Relaxed structures: Co4InTl

Hydrostatic pressure was applied to Co4InTl. The atoms and the lattice relaxed at each pressure.

Co4InTl (P-6m2), at 2 GPa, spin-polarized, relaxed in LDA (VASP):
{"group": "P-6m2", "cell": {"a": 4.261, "c": 5.012}, "sites": [["Co", "1c", "1/3", "2/3", 0], ["Co", "1f", "2/3", "1/3", 0.5], ["Co", "2g", 0, 0, 0.2562], ["In", "1d", "1/3", "2/3", 0.5], ["Tl", "1e", "2/3", "1/3", 0]]}

Co4InTl (P-6m2), at 4 GPa, spin-polarized, relaxed in LDA (VASP):
{"group": "P-6m2", "cell": {"a": 4.246, "c": 4.995}, "sites": [["Co", "1c", "1/3", "2/3", 0], ["Co", "1f", "2/3", "1/3", 0.5], ["Co", "2g", 0, 0, 0.2558], ["In", "1d", "1/3", "2/3", 0.5], ["Tl", "1e", "2/3", "1/3", 0]]}

Co4InTl (P-6m2), at 6 GPa, spin-polarized, relaxed in LDA (VASP):
{"group": "P-6m2", "cell": {"a": 4.231, "c": 4.979}, "sites": [["Co", "1c", "1/3", "2/3", 0], ["Co", "1f", "2/3", "1/3", 0.5], ["Co", "2g", 0, 0, 0.2554], ["In", "1d", "1/3", "2/3", 0.5], ["Tl", "1e", "2/3", "1/3", 0]]}
